Relaxed structures: LiFeP

One point defect at a time was put into LiFeP: Li vacancy; Fe-on-Li antisite; P vacancy. The perfect cell has 24 atoms. Its lattice was held, and the atoms relaxed.

A neutral Li vacancy in LiFeP (P4/nmm), 24-atom cell, relaxed in PBEsol (VASP):
{"group": "I4mm", "cell": {"a": 7.297, "c": 11.654}, "sites": [["Fe", "8d", 0, 0.249, 0.0003], ["Fe", "8d", 0, 0.2492, 0.5003], ["Li", "2a", 0, 0, 0.1737], ["Li", "4b", 0, 0.5, 0.1726], ["Li", "8c", 0.2456, 0.2456, 0.8255], ["P", "2a", 0, 0, 0.3963], ["P", "2a", 0, 0, 0.8967], ["P", "4b", 0, 0.5, 0.397], ["P", "8c", 0.2492, 0.2492, 0.6041]]}

A neutral Fe-on-Li antisite in LiFeP (P4/nmm), 24-atom cell, spin-polarized, relaxed in PBEsol (VASP):
{"group": "I4mm", "cell": {"a": 7.297, "c": 11.654}, "sites": [["Fe", "2a", 0, 0, 0.6591], ["Fe", "8d", 0, 0.2491, 0.5019], ["Fe", "8d", 0, 0.2491, 0.0003], ["Li", "2a", 0, 0, 0.174], ["Li", "4b", 0, 0.5, 0.174], ["Li", "8c", 0.2478, 0.2478, 0.8275], ["P", "2a", 0, 0, 0.3958], ["P", "2a", 0, 0, 0.8894], ["P", "4b", 0, 0.5, 0.3965], ["P", "8c", 0.2489, 0.2489, 0.6055]]}

A neutral P vacancy in LiFeP (P4/nmm), 24-atom cell, spin-polarized, relaxed in PBEsol (VASP):
{"group": "I4mm", "cell": {"a": 7.297, "c": 11.654}, "sites": [["Fe", "8d", 0, 0.2353, 0.7557], ["Fe", "8d", 0, 0.2522, 0.2478], ["Li", "2a", 0, 0, 0.067], ["Li", "2a", 0, 0, 0.5771], ["Li", "4b", 0, 0.5, 0.0774], ["Li", "8c", 0.2392, 0.2392, 0.4244], ["P", "2a", 0, 0, 0.3505], ["P", "4b", 0, 0.5, 0.3547], ["P", "8c", 0.25, 0.25, 0.6439]]}
